Relaxed structures: Ge3Si3N8

In Ge3Si3N8, a fraction x of the Si atoms was replaced by Sn. Every composition used one cell of 14 atoms with 3 of these sites, and the atoms and the lattice relaxed.

Ge3Sn3N8 (R-3m), relaxed in PBE:
{"group": "R-3m", "cell": {"a": 6.162, "c": 15.268}, "sites": [["Ge", "9e", 0, 0.5, 0], ["N", "6c", 0, 0, 0.2627], ["N", "18h", 0.0301, 0.515, 0.2599], ["Sn", "3b", 0, 0, 0.5], ["Sn", "6c", 0, 0, 0.1228]]}
